Relaxed structures: MgZnO2

The crystal structure of MgZnO2 was changed from I-42d to P3m1 or R-3m. The composition was held, and the atoms and the lattice relaxed within each structure's symmetry.

MgZnO2 (I-42d), relaxed in PBE (VASP):
{"group": "I-42d", "cell": {"a": 4.598, "c": 9.286}, "sites": [["Mg", "4a", 0, 0, 0], ["O", "8d", 0.2451, 0.75, 0.125], ["Zn", "4b", 0, 0, 0.5]]}
